Relaxed structures: SnBi2Sb2Te7

Hydrostatic pressure was applied to SnBi2Sb2Te7. The atoms and the lattice relaxed at each pressure.

SnBi2Sb2Te7 (P-3m1), at 0.5 GPa, relaxed in PBE+D3(BJ) (VASP):
{"group": "P-3m1", "cell": {"a": 4.337, "c": 23.486}, "sites": [["Bi", "2d", "1/3", "2/3", 0.8335], ["Sb", "2d", "1/3", "2/3", 0.5814], ["Sn", "1a", 0, 0, 0], ["Te", "1b", 0, 0, 0.5], ["Te", "2c", 0, 0, 0.2412], ["Te", "2d", "1/3", "2/3", 0.0791], ["Te", "2d", "1/3", "2/3", 0.347]]}

SnBi2Sb2Te7 (P-3m1), at 1 GPa, relaxed in PBE+D3(BJ) (VASP):
{"group": "P-3m1", "cell": {"a": 4.323, "c": 23.385}, "sites": [["Bi", "2d", "1/3", "2/3", 0.8332], ["Sb", "2d", "1/3", "2/3", 0.5815], ["Sn", "1a", 0, 0, 0], ["Te", "1b", 0, 0, 0.5], ["Te", "2c", 0, 0, 0.2419], ["Te", "2d", "1/3", "2/3", 0.0792], ["Te", "2d", "1/3", "2/3", 0.3465]]}

SnBi2Sb2Te7 (P-3m1), at 1.5 GPa, relaxed in PBE+D3(BJ) (VASP):
{"group": "P-3m1", "cell": {"a": 4.309, "c": 23.298}, "sites": [["Bi", "2d", "1/3", "2/3", 0.833], ["Sb", "2d", "1/3", "2/3", 0.5816], ["Sn", "1a", 0, 0, 0], ["Te", "1b", 0, 0, 0.5], ["Te", "2c", 0, 0, 0.2425], ["Te", "2d", "1/3", "2/3", 0.0793], ["Te", "2d", "1/3", "2/3", 0.3461]]}
